Relaxed structures: Ba2LaCu3O7

Biaxial strain was applied to Ba2LaCu3O7 in the (001) plane. Positive strain is tensile. Indices refer to the conventional cell of the ordered crystal (Pmmm). The atoms and the rest of the lattice relaxed, so that the only stress is the imposed one.

Ba2LaCu3O7 (Pmmm), -3% biaxial strain in the (001) plane, relaxed in r2SCAN (VASP):
{"group": "Pmmm", "cell": {"a": 3.764, "b": 3.808, "c": 12.065}, "sites": [["Ba", "2q", 0, 0, 0.1777], ["Cu", "1f", 0.5, 0.5, 0], ["Cu", "2t", 0.5, 0.5, 0.3427], ["La", "1c", 0, 0, 0.5], ["O", "1b", 0.5, 0, 0], ["O", "2r", 0, 0.5, 0.3676], ["O", "2s", 0.5, 0, 0.3657], ["O", "2t", 0.5, 0.5, 0.1547]]}

Ba2LaCu3O7 (Pmmm), -3% biaxial strain in the (001) plane, relaxed in PBEsol (VASP):
{"group": "Pmmm", "cell": {"a": 3.741, "b": 3.79, "c": 11.936}, "sites": [["Ba", "2q", 0, 0, 0.1776], ["Cu", "1f", 0.5, 0.5, 0], ["Cu", "2t", 0.5, 0.5, 0.3405], ["La", "1c", 0, 0, 0.5], ["O", "1b", 0.5, 0, 0], ["O", "2r", 0, 0.5, 0.3676], ["O", "2s", 0.5, 0, 0.3651], ["O", "2t", 0.5, 0.5, 0.1563]]}

Ba2LaCu3O7 (Pmmm), -1.5% biaxial strain in the (001) plane, relaxed in r2SCAN (VASP):
{"group": "Pmmm", "cell": {"a": 3.823, "b": 3.867, "c": 11.907}, "sites": [["Ba", "2q", 0, 0, 0.178], ["Cu", "1f", 0.5, 0.5, 0], ["Cu", "2t", 0.5, 0.5, 0.343], ["La", "1c", 0, 0, 0.5], ["O", "1b", 0.5, 0, 0], ["O", "2r", 0, 0.5, 0.3668], ["O", "2s", 0.5, 0, 0.3659], ["O", "2t", 0.5, 0.5, 0.1562]]}

Ba2LaCu3O7 (Pmmm), -1.5% biaxial strain in the (001) plane, relaxed in PBEsol (VASP):
{"group": "Pmmm", "cell": {"a": 3.799, "b": 3.849, "c": 11.777}, "sites": [["Ba", "2q", 0, 0, 0.1782], ["Cu", "1f", 0.5, 0.5, 0], ["Cu", "2t", 0.5, 0.5, 0.3413], ["La", "1c", 0, 0, 0.5], ["O", "1b", 0.5, 0, 0], ["O", "2r", 0, 0.5, 0.3666], ["O", "2s", 0.5, 0, 0.3654], ["O", "2t", 0.5, 0.5, 0.1578]]}

Ba2LaCu3O7 (Pmmm), +1.5% biaxial strain in the (001) plane, relaxed in r2SCAN (VASP):
{"group": "Pmmm", "cell": {"a": 3.939, "b": 3.985, "c": 11.619}, "sites": [["Ba", "2q", 0, 0, 0.1789], ["Cu", "1f", 0.5, 0.5, 0], ["Cu", "2t", 0.5, 0.5, 0.3432], ["La", "1c", 0, 0, 0.5], ["O", "1b", 0.5, 0, 0], ["O", "2r", 0, 0.5, 0.3656], ["O", "2s", 0.5, 0, 0.366], ["O", "2t", 0.5, 0.5, 0.1591]]}

Ba2LaCu3O7 (Pmmm), +1.5% biaxial strain in the (001) plane, relaxed in PBEsol (VASP):
{"group": "Pmmm", "cell": {"a": 3.915, "b": 3.966, "c": 11.492}, "sites": [["Ba", "2q", 0, 0, 0.1792], ["Cu", "1f", 0.5, 0.5, 0], ["Cu", "2t", 0.5, 0.5, 0.3424], ["La", "1c", 0, 0, 0.5], ["O", "1b", 0.5, 0, 0], ["O", "2r", 0, 0.5, 0.3654], ["O", "2s", 0.5, 0, 0.3658], ["O", "2t", 0.5, 0.5, 0.1606]]}

Ba2LaCu3O7 (Pmmm), +3% biaxial strain in the (001) plane, relaxed in r2SCAN (VASP):
{"group": "Pmmm", "cell": {"a": 3.997, "b": 4.044, "c": 11.496}, "sites": [["Ba", "2q", 0, 0, 0.1792], ["Cu", "1f", 0.5, 0.5, 0], ["Cu", "2t", 0.5, 0.5, 0.3432], ["La", "1c", 0, 0, 0.5], ["O", "1b", 0.5, 0, 0], ["O", "2r", 0, 0.5, 0.3653], ["O", "2s", 0.5, 0, 0.366], ["O", "2t", 0.5, 0.5, 0.1604]]}

Ba2LaCu3O7 (Pmmm), +3% biaxial strain in the (001) plane, relaxed in PBEsol (VASP):
{"group": "Pmmm", "cell": {"a": 3.973, "b": 4.024, "c": 11.371}, "sites": [["Ba", "2q", 0, 0, 0.1796], ["Cu", "1f", 0.5, 0.5, 0], ["Cu", "2t", 0.5, 0.5, 0.3427], ["La", "1c", 0, 0, 0.5], ["O", "1b", 0.5, 0, 0], ["O", "2r", 0, 0.5, 0.3651], ["O", "2s", 0.5, 0, 0.3659], ["O", "2t", 0.5, 0.5, 0.1617]]}

Ba2LaCu3O7 (Pmmm), +3% biaxial strain in the (001) plane, other dimensions held, relaxed in r2SCAN (VASP):
{"group": "Pmmm", "cell": {"a": 3.997, "b": 4.044, "c": 11.758}, "sites": [["Ba", "2q", 0, 0, 0.1794], ["Cu", "1f", 0.5, 0.5, 0], ["Cu", "2t", 0.5, 0.5, 0.3433], ["La", "1c", 0, 0, 0.5], ["O", "1b", 0.5, 0, 0], ["O", "2r", 0, 0.5, 0.3665], ["O", "2s", 0.5, 0, 0.367], ["O", "2t", 0.5, 0.5, 0.1579]]}

Ba2LaCu3O7 (Pmmm), +3% biaxial strain in the (001) plane, other dimensions held, relaxed in PBEsol (VASP):
{"group": "Pmmm", "cell": {"a": 3.973, "b": 4.024, "c": 11.627}, "sites": [["Ba", "2q", 0, 0, 0.1799], ["Cu", "1f", 0.5, 0.5, 0], ["Cu", "2t", 0.5, 0.5, 0.342], ["La", "1c", 0, 0, 0.5], ["O", "1b", 0.5, 0, 0], ["O", "2r", 0, 0.5, 0.3662], ["O", "2s", 0.5, 0, 0.3667], ["O", "2t", 0.5, 0.5, 0.1596]]}
